Relaxed structures: Cd3ZnTe4

One point defect at a time was put into Cd3ZnTe4: Zn vacancy; Cd-on-Zn antisite. The perfect cell has 32 atoms. Its lattice was held, and the atoms relaxed.

A neutral Zn vacancy in Cd3ZnTe4 (Amm2), 32-atom cell, relaxed in r2SCAN (VASP):
{"group": "Imm2", "cell": {"a": 9.123, "b": 18.198, "c": 12.916}, "sites": [["Cd", "2a", 0, 0, 0.5019], ["Cd", "2b", 0, 0.5, 0.5114], ["Cd", "4d", 0, 0.2515, 0.5019], ["Cd", "8e", 0.2401, 0.1274, 0.7532], ["Cd", "8e", 0.2463, 0.3799, 0.7467], ["Te", "4c", 0.2274, 0, 0.1125], ["Te", "4c", 0.2401, 0.5, 0.1231], ["Te", "4d", 0, 0.1255, 0.3741], ["Te", "4d", 0, 0.126, 0.8889], ["Te", "4d", 0, 0.3769, 0.3747], ["Te", "4d", 0, 0.3771, 0.8844], ["Te", "8e", 0.2377, 0.2491, 0.1194], ["Zn", "2b", 0, 0.5, 0.0026], ["Zn", "4d", 0, 0.2503, 0.994]]}

A neutral Zn vacancy in Cd3ZnTe4 (Amm2), 32-atom cell, relaxed in PBEsol (Quantum ESPRESSO):
{"group": "Imm2", "cell": {"a": 9.045, "b": 18.058, "c": 12.8}, "sites": [["Cd", "2a", 0, 0, 0.4981], ["Cd", "2b", 0, 0.5, 0.4864], ["Cd", "4d", 0, 0.2514, 0.4982], ["Cd", "8e", 0.2385, 0.1272, 0.2456], ["Cd", "8e", 0.2465, 0.3807, 0.2548], ["Te", "4c", 0.2216, 0, 0.8913], ["Te", "4c", 0.2403, 0.5, 0.8763], ["Te", "4d", 0, 0.1232, 0.1071], ["Te", "4d", 0, 0.1254, 0.6265], ["Te", "4d", 0, 0.3772, 0.1171], ["Te", "4d", 0, 0.3773, 0.6248], ["Te", "8e", 0.2378, 0.2494, 0.88], ["Zn", "2b", 0, 0.5, 0.998], ["Zn", "4d", 0, 0.2504, 0.0065]]}

A neutral Cd-on-Zn antisite in Cd3ZnTe4 (Amm2), 32-atom cell, relaxed in r2SCAN (VASP):
{"group": "Imm2", "cell": {"a": 9.123, "b": 18.198, "c": 12.916}, "sites": [["Cd", "2a", 0, 0, 0.5017], ["Cd", "2a", 0, 0, 0.9974], ["Cd", "2b", 0, 0.5, 0.5008], ["Cd", "4d", 0, 0.2507, 0.5016], ["Cd", "8e", 0.2456, 0.3738, 0.7533], ["Cd", "8e", 0.2496, 0.3736, 0.2468], ["Te", "4c", 0.2396, 0.5, 0.1198], ["Te", "4c", 0.25, 0.5, 0.627], ["Te", "4d", 0, 0.1253, 0.3758], ["Te", "4d", 0, 0.1317, 0.8768], ["Te", "4d", 0, 0.3752, 0.3739], ["Te", "4d", 0, 0.3753, 0.8882], ["Te", "8e", 0.2386, 0.2483, 0.1185], ["Zn", "2b", 0, 0.5, 0.0012], ["Zn", "4d", 0, 0.2506, 0.9992]]}

A neutral Cd-on-Zn antisite in Cd3ZnTe4 (Amm2), 32-atom cell, relaxed in PBEsol (Quantum ESPRESSO):
{"group": "Imm2", "cell": {"a": 9.045, "b": 18.058, "c": 12.8}, "sites": [["Cd", "2a", 0, 0, 0.4994], ["Cd", "2b", 0, 0.5, 0.0028], ["Cd", "2b", 0, 0.5, 0.4982], ["Cd", "4d", 0, 0.2494, 0.4984], ["Cd", "8e", 0.2454, 0.1262, 0.2467], ["Cd", "8e", 0.2499, 0.1264, 0.7532], ["Te", "4c", 0.2398, 0, 0.88], ["Te", "4c", 0.2499, 0.5, 0.873], ["Te", "4d", 0, 0.1247, 0.1119], ["Te", "4d", 0, 0.1248, 0.6261], ["Te", "4d", 0, 0.3685, 0.1231], ["Te", "4d", 0, 0.3747, 0.6243], ["Te", "8e", 0.2389, 0.2517, 0.8813], ["Zn", "2a", 0, 0, 0.999], ["Zn", "4d", 0, 0.2494, 0.0009]]}
